Relaxed structures: Ti5Al

In Ti5Al, a fraction x of the Al atoms was replaced by Ga. Every composition used one cell of 12 atoms with 2 of these sites, and the atoms and the lattice relaxed.

Ti5Al (started in Cmmm), relaxed in TM (VASP):
{"group": "P2/m", "cell": {"a": 4.057, "b": 4.039, "c": 6.432, "beta": 108.37}, "sites": [["Al", "1e", 0.5, 0.5, 0], ["Ti", "1a", 0, 0, 0], ["Ti", "2m", 0.3346, 0, 0.6686], ["Ti", "2n", 0.1649, 0.5, 0.3304]]}

Ti10AlGa (C2/m), relaxed in PBEsol (our DFT code):
{"group": "C2/m", "cell": {"a": 8.015, "b": 7.984, "c": 6.394, "beta": 108.26}, "sites": [["Al", "2b", 0, 0.5, 0], ["Ga", "2a", 0, 0, 0], ["Ti", "4e", 0.25, 0.25, 0], ["Ti", "4i", 0.1665, 0, 0.6712], ["Ti", "4i", 0.1684, 0.5, 0.6688], ["Ti", "8j", 0.0828, 0.2492, 0.3312]]}

Ti10AlGa (C2/m), relaxed in TM (VASP):
{"group": "C2/m", "cell": {"a": 8.087, "b": 8.047, "c": 6.421, "beta": 108.35}, "sites": [["Al", "2b", 0, 0.5, 0], ["Ga", "2a", 0, 0, 0], ["Ti", "4e", 0.25, 0.25, 0], ["Ti", "4i", 0.1669, 0, 0.672], ["Ti", "4i", 0.1686, 0.5, 0.6693], ["Ti", "8j", 0.0828, 0.2494, 0.3311]]}

Ti10AlGa (C2/m), relaxed in HSE06 (our DFT code):
{"group": "C2/m", "cell": {"a": 8.114, "b": 8.069, "c": 6.442, "beta": 108.36}, "sites": [["Al", "2b", 0, 0.5, 0], ["Ga", "2a", 0, 0, 0], ["Ti", "4e", 0.25, 0.25, 0], ["Ti", "4i", 0.1667, 0.5, 0.6662], ["Ti", "4i", 0.167, 0, 0.669], ["Ti", "8j", 0.0834, 0.2496, 0.3335]]}

Ti5Ga (started in Cmmm), relaxed in TM (VASP):
{"group": "P2/m", "cell": {"a": 4.026, "b": 4.007, "c": 6.416, "beta": 108.26}, "sites": [["Ga", "1e", 0.5, 0.5, 0], ["Ti", "1a", 0, 0, 0], ["Ti", "2m", 0.3344, 0, 0.6692], ["Ti", "2n", 0.164, 0.5, 0.3285]]}
